Relaxed structures: In3Ga5P2As6

One point defect at a time was put into In3Ga5P2As6: As-on-P antisite (site 1 of 2); P vacancy (site 2 of 2); Cu interstitial. The perfect cell has 32 atoms. Its lattice was held, and the atoms relaxed.

A neutral As-on-P antisite (site 1 of 2) in In3Ga5P2As6 (P1), 32-atom cell, relaxed in r2SCAN:
32
Lattice="0.0006 -8.1559 -0.0001 -8.9285 -2.0383 0.0101 -0.4577 -2.039 -10.6169" pbc="T T T"
Ga -0.505 -10.193 -10.58
Ga -0.527 -6.115 -10.565
P -5.078 -10.196 -9.505
As -5.074 -6.118 -9.512
Ga -3.781 -8.205 -9.287
Ga -3.78 -4.029 -9.29
As -8.301 -8.164 -8.342
As -8.3 -4.069 -8.344
Ga -6.896 -10.195 -7.962
Ga -6.944 -6.115 -7.928
As -2.952 -8.169 -7.02
As -2.939 -4.068 -7.029
In -1.413 -6.124 -6.703
In -1.389 -2.034 -6.672
P -6.01 -10.195 -5.72
P -6.016 -6.115 -5.706
Ga -4.739 -8.155 -5.357
Ga -4.729 -4.076 -5.367
As -0.566 -6.118 -4.265
As -0.544 -2.04 -4.237
In -7.923 -10.184 -4.033
In -7.925 -6.127 -4.018
As -3.728 -8.154 -3.063
As -3.722 -4.078 -3.078
Ga -2.372 -6.117 -2.633
Ga -2.374 -2.036 -2.631
As -7.154 -2.026 -1.562
As -7.169 -6.131 -1.545
In -5.632 -4.081 -1.274
In -5.602 -8.153 -1.215
As -1.461 -6.125 -0.295
As -1.46 -2.028 -0.296

A neutral As-on-P antisite (site 1 of 2) in In3Ga5P2As6 (P1), 32-atom cell, relaxed in PBEsol:
32
Lattice="0.0002 -8.1364 0.0005 -8.8971 -2.0339 0.0081 -0.4587 -2.0335 -10.5917" pbc="T T T"
Ga -0.508 -10.168 -10.553
Ga -0.532 -6.099 -10.537
P -5.065 -10.171 -9.483
As -5.059 -6.102 -9.489
Ga -3.772 -8.187 -9.268
Ga -3.77 -4.017 -9.27
As -8.273 -8.144 -8.326
As -8.272 -4.058 -8.327
Ga -6.875 -10.17 -7.942
Ga -6.924 -6.1 -7.907
As -2.944 -8.152 -7.002
As -2.93 -4.057 -7.012
In -1.41 -6.11 -6.691
In -1.381 -2.029 -6.654
P -5.989 -10.171 -5.709
P -5.994 -6.101 -5.695
Ga -4.718 -4.066 -5.352
Ga -4.729 -8.136 -5.341
As -0.566 -6.102 -4.258
As -0.539 -2.035 -4.224
In -7.892 -10.158 -4.03
In -7.892 -6.115 -4.015
As -3.717 -8.134 -3.056
As -3.711 -4.068 -3.071
Ga -2.367 -6.102 -2.622
Ga -2.369 -2.031 -2.621
As -7.129 -2.02 -1.564
As -7.145 -6.118 -1.546
In -5.613 -4.072 -1.271
In -5.579 -8.133 -1.21
As -1.456 -6.111 -0.295
As -1.455 -2.023 -0.296

A neutral P vacancy (site 2 of 2) in In3Ga5P2As6 (P1), 32-atom cell, relaxed in r2SCAN:
31
Lattice="0.0006 -8.1559 -0.0001 -8.9285 -2.0383 0.0101 -0.4577 -2.039 -10.6169" pbc="T T T"
Ga -0.524 -10.172 -10.592
P -5.084 -10.199 -9.483
P -5.083 -6.118 -9.471
Ga -3.81 -8.176 -9.219
Ga -3.816 -4.062 -9.231
As -8.376 -8.214 -8.379
Ga -7.157 -6.107 -8.423
As -8.416 -4.027 -8.294
Ga -6.887 -10.202 -7.931
As -3.061 -8.123 -6.903
As -3.112 -4.127 -6.915
In -1.442 -6.101 -6.588
In -1.537 -2.069 -6.516
P -6.11 -10.185 -5.661
Ga -4.905 -8.163 -5.21
Ga -4.948 -4.072 -5.214
In -7.102 -6.116 -4.435
As -0.35 -5.877 -4.25
As -0.357 -2.273 -4.223
In -8.084 -10.189 -4.024
As -3.622 -8.168 -3.051
As -3.717 -4.057 -3.022
Ga -2.288 -6.067 -2.696
Ga -2.25 -2.079 -2.648
As -7.137 -6.134 -1.703
As -7.148 -2.02 -1.56
In -5.565 -8.134 -1.221
In -5.633 -4.096 -1.216
As -1.5 -6.11 -0.295
As -1.463 -2.043 -0.254
Ga -0.055 -4.097 -0.062

A neutral P vacancy (site 2 of 2) in In3Ga5P2As6 (P1), 32-atom cell, relaxed in PBEsol:
31
Lattice="0.0002 -8.1364 0.0005 -8.8971 -2.0339 0.0081 -0.4587 -2.0335 -10.5917" pbc="T T T"
Ga -0.52 -10.146 -10.565
P -5.072 -10.172 -9.464
P -5.065 -6.105 -9.446
Ga -3.798 -8.157 -9.195
Ga -3.809 -4.052 -9.214
As -8.354 -8.199 -8.364
Ga -7.131 -6.09 -8.375
As -8.4 -4.012 -8.266
Ga -6.87 -10.178 -7.91
As -3.053 -8.102 -6.876
As -3.108 -4.12 -6.895
In -1.433 -6.086 -6.563
In -1.536 -2.067 -6.481
P -6.101 -10.16 -5.645
Ga -4.898 -8.141 -5.197
Ga -4.938 -4.062 -5.203
In -7.018 -6.105 -4.478
As -0.326 -5.829 -4.234
As -0.336 -2.307 -4.201
In -8.08 -10.167 -4.022
As -3.608 -8.146 -3.047
As -3.716 -4.047 -3.01
Ga -2.279 -6.047 -2.694
Ga -2.242 -2.076 -2.642
As -7.129 -6.121 -1.741
As -7.12 -2.013 -1.568
In -5.549 -8.105 -1.219
In -5.628 -4.096 -1.2
As -1.497 -6.096 -0.296
As -1.459 -2.035 -0.254
Ga -0.056 -4.086 -0.069

A neutral Cu interstitial in In3Ga5P2As6 (P1), 32-atom cell, relaxed in r2SCAN:
33
Lattice="0.0006 -8.1559 -0.0001 -8.9285 -2.0383 0.0101 -0.4577 -2.039 -10.6169" pbc="T T T"
Ga -0.532 -6.172 -10.545
Ga -0.504 -2.1 -10.537
Cu -6.248 -8.218 -9.977
P -5.053 -10.254 -9.487
P -5.045 -6.183 -9.489
Ga -3.76 -8.222 -9.259
Ga -3.801 -4.137 -9.301
As -8.256 -8.214 -8.323
As -8.255 -4.139 -8.337
Ga -6.865 -10.278 -7.919
Ga -6.86 -6.152 -7.925
As -2.909 -8.233 -7.006
As -2.917 -4.133 -7.038
In -1.392 -6.173 -6.652
In -1.351 -2.114 -6.676
P -5.961 -10.257 -5.694
P -5.943 -6.176 -5.704
Ga -4.691 -8.222 -5.341
Ga -4.679 -4.131 -5.349
As -0.505 -6.179 -4.224
As -0.509 -2.105 -4.233
In -7.877 -10.261 -4.022
In -7.867 -6.177 -4.05
As -3.666 -8.215 -3.062
As -3.67 -4.137 -3.061
Ga -2.33 -6.174 -2.605
Ga -2.324 -2.097 -2.611
As -7.143 -6.185 -1.526
As -7.155 -2.101 -1.531
In -5.554 -8.27 -1.253
In -5.561 -4.093 -1.252
As -1.451 -6.184 -0.27
As -1.447 -2.089 -0.276

A neutral Cu interstitial in In3Ga5P2As6 (P1), 32-atom cell, relaxed in PBEsol:
33
Lattice="0.0002 -8.1364 0.0005 -8.8971 -2.0339 0.0081 -0.4587 -2.0335 -10.5917" pbc="T T T"
Ga -0.53 -6.157 -10.519
Ga -0.508 -2.095 -10.51
Cu -6.251 -8.2 -9.948
P -5.037 -10.221 -9.46
P -5.028 -6.174 -9.47
Ga -3.786 -4.128 -9.29
Ga -3.739 -8.2 -9.232
As -8.235 -8.193 -8.305
As -8.223 -4.129 -8.325
Ga -6.846 -10.248 -7.901
Ga -6.838 -6.146 -7.912
As -2.895 -8.214 -6.98
As -2.915 -4.119 -7.025
In -1.34 -2.112 -6.663
In -1.393 -6.153 -6.628
P -5.942 -10.227 -5.683
P -5.917 -6.163 -5.699
Ga -4.678 -8.203 -5.322
Ga -4.672 -4.121 -5.334
As -0.501 -6.161 -4.209
As -0.503 -2.102 -4.224
In -7.829 -6.163 -4.051
In -7.846 -10.236 -4.017
As -3.656 -8.192 -3.053
As -3.663 -4.128 -3.056
Ga -2.326 -6.158 -2.595
Ga -2.322 -2.096 -2.609
As -7.12 -6.173 -1.529
As -7.132 -2.096 -1.529
In -5.535 -8.249 -1.243
In -5.545 -4.09 -1.246
As -1.444 -6.167 -0.27
As -1.442 -2.083 -0.284
